Computed properties of V6CrMn (Cmmm)

V6CrMn was built from Nb6MoMn (I4/mmm) by rearranging the Mn and Mo atoms into a pattern of space group Cmmm, then replacing Nb by V, then replacing Mo by Cr.

Method
VASP relaxed the cell in r2SCAN, with PBE PAW potentials (V_sv, Cr, Mn_pv), a 500 eV cutoff, Gaussian smearing of 0.1 eV. That geometry also served for RPA@r2SCAN (VASP). A copy was also relaxed with PBEsol (VASP).

Computing times, on virtual CPUs of a shared Intel Xeon server
Method | k-points | One run
r2SCAN (VASP) | 7×7×12 | not given
r2SCAN (GPAW) | 7×7×12 | 8.5 min on 8 CPUs
PBEsol (VASP) | 7×7×12 | not given
OFR2 (VASP) | 7×7×12 | not given
RPA@r2SCAN (VASP) | n/a | not given
One run is the wall time to compute the 8-atom cell from scratch, at fixed geometry with those k-points, plus any analysis of its bands, orbitals and charges, which differs between methods. The RPA's time for a cell covers about twenty starts of its program, on the primitive cell and several k-meshes, which count as one run.

The properties listed below are for a state with no moment on Cr or Mn. The formation energy's elemental references include antiferromagnetic fcc Mn. The RPA's numerical error is about 5 meV per atom in a crystal with a clear gap and 15 in one without, or at times three times that, so it doesn't resolve smaller differences. Its formation energies count from magnetic elements whose own energies can be 0.1 to 0.2 eV per atom off. The density of states is a broadened average over interpolated bands, and can be 20% or more from the value at the Fermi level itself.

Properties
Method | Formation energy (eV/atom) | Volume per atom (Å³) | Density of states at E_F (states/eV per atom)
r2SCAN | −0.034 | 12.56 | 1.09
PBEsol | −0.119 | 12.27 | 1.09
RPA@r2SCAN | −0.095 | n/a | n/a

It has no band gap in r2SCAN, and the states at the Fermi level are mainly V d.

Stability
At 0 K, the machine-learned potential PET-OMat-S finds no imaginary vibration in a supercell of 16 atoms.

Structure
data_V6CrMn
_symmetry_space_group_name_H-M 'Cmmm'
_symmetry_Int_Tables_number 65
_cell_length_a 5.81
_cell_length_b 11.881
_cell_length_c 2.912
_cell_angle_alpha 90
_cell_angle_beta 90
_cell_angle_gamma 90
loop_
_atom_site_label
_atom_site_fract_x
_atom_site_fract_y
_atom_site_fract_z
Mn1 0 0.5 0
Cr1 0 0 0
V1 0 0.2501 0
V2 0.2511 0.1192 0.5